Trigonal Ga3Al3P2Sb4 from first principles

This crystal was derived from Ga3Al3P2As4 (P3m1; itself made from GaAs by substitution) by replacing As by Sb.

Method
r2SCAN: meta-GGA DFT (our DFT code), gave the structure
PBEsol: plane-wave DFT (our DFT code), relaxed for itself
PET-MAD-S 1.6: machine-learned potential, relaxed for itself

Computing times, on virtual CPUs of a shared AMD EPYC server
Method | k-points | One run
r2SCAN (our DFT code) | 9×9×2 | 2.1 min on 1 CPU
r2SCAN (VASP) | 9×9×2 | not given
PBEsol (our DFT code) | 9×9×2 | 58 s on 1 CPU
r2SCAN+D3(BJ) (VASP) | 9×9×2 | not given
HSE06 (our DFT code) | 9×9×2 | 89 s on 8 CPUs
PET-MAD-S 1.6 | n/a | under 1 s on 1 CPU
One run is the wall time to compute the 12-atom cell from scratch, at fixed geometry with those k-points, plus any analysis of its bands, orbitals and charges, which differs between methods.

The formation energy's elemental references include orthorhombic P. The hardness isn't simulated, but is estimated as 0.151 times the shear modulus, by Teter's empirical rule. In tests on known covalent crystals, that was typically within 20% of the measured hardness, and at times 50% off. It leaves out the hardening of real samples by alloying, dopants and other defects.

Structure
Trigonal, P3m1 (No. 156), with a = 4.178 Å, c = 20.717 Å
Al 1b (1/3, 2/3, 0.3478), 1c (2/3, 1/3, 0.4952), 1b (1/3, 2/3, 0.9958)
P 1b (1/3, 2/3, 0.4630), 1b (1/3, 2/3, 0.7865)
Ga 1c (2/3, 1/3, 0.1718), 1b (1/3, 2/3, 0.6718), 1c (2/3, 1/3, 0.8196)
Sb 1b (1/3, 2/3, 0.1249), 1c (2/3, 1/3, 0.2992), 1c (2/3, 1/3, 0.6243), 1c (2/3, 1/3, 0.9482)

Properties
Property | Method and value
Formation energy (eV/atom) | r2SCAN gives −0.290, PBEsol gives −0.166, PET-MAD-S 1.6 gives −0.285
Volume per atom (Å³) | r2SCAN gives 26.10, PBEsol gives 25.83, PET-MAD-S 1.6 gives 26.15
Bulk modulus (GPa) | PBEsol gives 59, PET-MAD-S 1.6 gives 58
Vickers hardness estimate (GPa) | PBEsol gives 4.9, PET-MAD-S 1.6 gives 4.9

It has no band gap in r2SCAN.

Stability
At 0 K, PBEsol finds no imaginary vibration at the zone centre.